Crystal record: Os4Au5 (I4/mmm)

Os4Au5 was derived from Ru4Pt5 (I4/mmm) by replacing Ru by Os, then replacing Pt by Au.

Our DFT code relaxed the cell in r2SCAN, with our DFT code's soft PAW datasets, plane waves to 500 eV, Gaussian smearing of 0.1 eV. A copy was also relaxed with the hybrid HSE06 (our DFT code), PBEsol (our DFT code) and the machine-learned potential PET-OMat-S.

Computing times, on virtual CPUs of a shared AMD EPYC server
Method | k-points | One run
r2SCAN (our DFT code) | 9×9×9 | 92 s on 1 CPU
PBEsol (our DFT code) | 9×9×9 | 58 s on 1 CPU
TM (VASP) | 9×9×9 | not given
r2SCAN+rVV10 (our DFT code) | 9×9×9 | 64 s on 2 CPUs
HSE06 (our DFT code) | 9×9×9 | 48 s on 16 CPUs
PET-OMat-S | n/a | under 1 s on 1 CPU
One run is the wall time to compute the 9-atom cell from scratch, at fixed geometry with those k-points, plus any analysis of its bands, orbitals and charges, which differs between methods.

HSE06 tends to make a metal's bands too wide and its moments too large, so a GGA is often nearer to measurement. The density of states is a broadened average over interpolated bands, and can be 20% or more from the value at the Fermi level itself.

The crystal is tetragonal (I4/mmm). Its primitive cell in POSCAR format:
Os4Au5
1.0
-4.302 4.302 1.9444
4.302 -4.302 1.9444
4.302 4.302 -1.9444
Os Au
4 5
Direct
0 0.3536 0.3536
0 0.6464 0.6464
0.3536 0 0.3536
0.6464 0 0.6464
0 0 0
0.3305 0.3305 0.661
0.6695 0.6695 0.339
0.3305 0.6695 0
0.6695 0.3305 0

Formation energy (eV/atom): r2SCAN gives 0.524, HSE06 gives 0.590, PBEsol gives 0.479, PET-OMat-S gives 0.475
Volume per atom (Å³): r2SCAN gives 15.99, HSE06 gives 15.88, PBEsol gives 15.67, PET-OMat-S gives 16.34
Bulk modulus (GPa): r2SCAN gives 223, PBEsol gives 242, PET-OMat-S gives 203
Density of states at E_F (states/eV per atom): r2SCAN gives 0.78, HSE06 gives 0.59, PBEsol gives 0.82
Shear modulus (GPa): r2SCAN gives 72, PBEsol gives 82, PET-OMat-S gives 62
Debye temperature from elasticity (K): r2SCAN gives 251, PBEsol gives 267, PET-OMat-S gives 234
Highest phonon at Γ (cm⁻¹): PBEsol gives 235, PET-OMat-S gives 229

It has no band gap in r2SCAN, and the states at the Fermi level are mainly Os d. It has none in HSE06 either.

At 0 K, PBEsol finds no imaginary vibration at the zone centre. In r2SCAN it is unstable against its elements.